Relaxed structures: HfSe

In HfSe, every Hf atom was replaced by Mn, Ni or Zr. Each began in the structure of HfSe, and the atoms and the lattice relaxed within its symmetry.

HfSe (P63/mmc), relaxed in SOGGA (VASP):
{"group": "P6_3/mmc", "cell": {"a": 3.393, "c": 7.386}, "sites": [["Hf", "2a", 0, 0, 0], ["Se", "2c", "1/3", "2/3", 0.25]]}

HfSe (P63/mmc), relaxed in HSE03 (VASP):
{"group": "P6_3/mmc", "cell": {"a": 3.43, "c": 7.403}, "sites": [["Hf", "2a", 0, 0, 0], ["Se", "2c", "1/3", "2/3", 0.25]]}

MnSe (P63/mmc), spin-polarized, not the ground state, relaxed in PBEsol (VASP):
{"group": "P6_3/mmc", "cell": {"a": 3.759, "c": 5.658}, "sites": [["Mn", "2a", 0, 0, 0], ["Se", "2c", "1/3", "2/3", 0.25]]}

MnSe (P63/mmc), spin-polarized, not the ground state, relaxed in SOGGA (VASP):
{"group": "P6_3/mmc", "cell": {"a": 3.728, "c": 5.606}, "sites": [["Mn", "2a", 0, 0, 0], ["Se", "2c", "1/3", "2/3", 0.25]]}

MnSe (P63/mmc), spin-polarized, not the ground state, relaxed in r2SCAN (VASP) (doubtful):
{"group": "P6_3/mmc", "cell": {"a": 3.863, "c": 6.404}, "sites": [["Mn", "2a", 0, 0, 0], ["Se", "2c", "1/3", "2/3", 0.25]]}

NiSe (P63/mmc), relaxed in PBEsol (VASP):
{"group": "P6_3/mmc", "cell": {"a": 3.651, "c": 5.109}, "sites": [["Ni", "2a", 0, 0, 0], ["Se", "2c", "1/3", "2/3", 0.25]]}

NiSe (P63/mmc), relaxed in SOGGA (VASP):
{"group": "P6_3/mmc", "cell": {"a": 3.637, "c": 5.074}, "sites": [["Ni", "2a", 0, 0, 0], ["Se", "2c", "1/3", "2/3", 0.25]]}

ZrSe (P63/mmc), relaxed in LDA (Quantum ESPRESSO):
{"group": "P6_3/mmc", "cell": {"a": 3.454, "c": 7.315}, "sites": [["Se", "2c", "1/3", "2/3", 0.25], ["Zr", "2a", 0, 0, 0]]}

ZrSe (P63/mmc), relaxed in SOGGA (VASP):
{"group": "P6_3/mmc", "cell": {"a": 3.457, "c": 7.371}, "sites": [["Se", "2c", "1/3", "2/3", 0.25], ["Zr", "2a", 0, 0, 0]]}

ZrSe (P63/mmc), relaxed in HSE03 (VASP):
{"group": "P6_3/mmc", "cell": {"a": 3.496, "c": 7.41}, "sites": [["Se", "2c", "1/3", "2/3", 0.25], ["Zr", "2a", 0, 0, 0]]}
